Relaxed structures: HfTiO4

In HfTiO4, a fraction x of the Hf atoms was replaced by Zr. Every composition used one cell of 12 atoms with 2 of these sites, and the atoms and the lattice relaxed.

HfTiO4 (I-4m2), relaxed in PBE (GPAW):
{"group": "I-4m2", "cell": {"a": 3.925, "c": 10.167}, "sites": [["Hf", "2c", 0, 0.5, 0.25], ["O", "4e", 0, 0, 0.1954], ["O", "4f", 0, 0.5, 0.0373], ["Ti", "2a", 0, 0, 0]]}
